Crystal record: LaAsSe3 (P21/m)

LaAsSe3 was modelled from LaAsS3 (P21/m; itself made from LaBO3 by substitution) by replacing S by Se.

Method
VASP relaxed the cell in PBE, with PBE PAW potentials (As, Se, La), a 450 eV cutoff, Gaussian smearing of 0.02 eV. A copy was also relaxed with the machine-learned potential PET-MAD-S 1.6.

Computing times, on virtual CPUs of a shared server
Method | k-points | One run
PBE (VASP) | 5×4×4 | 5.2 min on 1 CPU
PET-MAD-S 1.6 | n/a | under 1 s on 1 CPU
One run is the wall time to compute the 10-atom cell from scratch, at fixed geometry with those k-points, plus any analysis of its bands, orbitals and charges, which differs between methods.

A machine-learned potential finds that this structure, once disturbed, distorts and gains at least 17 meV per atom.

Structure
data_LaAsSe3
_symmetry_space_group_name_H-M 'P21/m'
_symmetry_Int_Tables_number 11
_cell_length_a 5.651
_cell_length_b 6.814
_cell_length_c 7.033
_cell_angle_alpha 90
_cell_angle_beta 105.27
_cell_angle_gamma 90
loop_
_atom_site_label
_atom_site_fract_x
_atom_site_fract_y
_atom_site_fract_z
Se1 0.2058 0.0211 0.8365
Se2 0.3477 0.25 0.3679
As1 0.0729 0.75 0.6132
La1 0.3061 0.75 0.2124

Stability
At 0 K, PET-MAD-S 1.6 finds it unstable against strain.

Properties
Property | PBE | PET-MAD-S 1.6
Band gap (eV) | 0.63 | n/a
Formation energy (eV/atom) | −1.040 | −1.226
Volume per atom (Å³) | 26.12 | 25.84
Harmonic-mean electron mass (m_e) | 0.424 | n/a

In PBE the gap is direct; the valence edge is mainly Se p. The hybrid HSE06@PBE in the program GPAW has no result, as it didn't converge within the allowed steps.